Relaxed structures: CoPt

In CoPt, the spins of the Co atoms were started parallel, alternating in sign from one plane of Co to the next, or absent. The atoms, the lattice and the sizes of the moments relaxed in each state.

CoPt (P4/mmm), spins ferromagnetic, relaxed in PBEsol (GPAW):
{"group": "P4/mmm", "cell": {"a": 2.659, "c": 3.673}, "sites": [["Co", "1a", 0, 0, 0], ["Pt", "1d", 0.5, 0.5, 0.5]]}

CoPt (P4/mmm), spins alternating (001) planes, relaxed in PBEsol (GPAW):
{"group": "P4/mmm", "cell": {"a": 2.679, "c": 3.606}, "sites": [["Co", "1a", 0, 0, 0], ["Pt", "1d", 0.5, 0.5, 0.5]]}

CoPt (started in P4/mmm), spins alternating (100) planes, relaxed in PBEsol (GPAW):
{"group": "Pmmm", "cell": {"a": 2.661, "b": 2.679, "c": 3.619}, "sites": [["Co", "1a", 0, 0, 0], ["Pt", "1h", 0.5, 0.5, 0.5]]}

CoPt (P4/mmm), no spin, relaxed in PBEsol (GPAW):
{"group": "P4/mmm", "cell": {"a": 2.649, "c": 3.592}, "sites": [["Co", "1a", 0, 0, 0], ["Pt", "1d", 0.5, 0.5, 0.5]]}
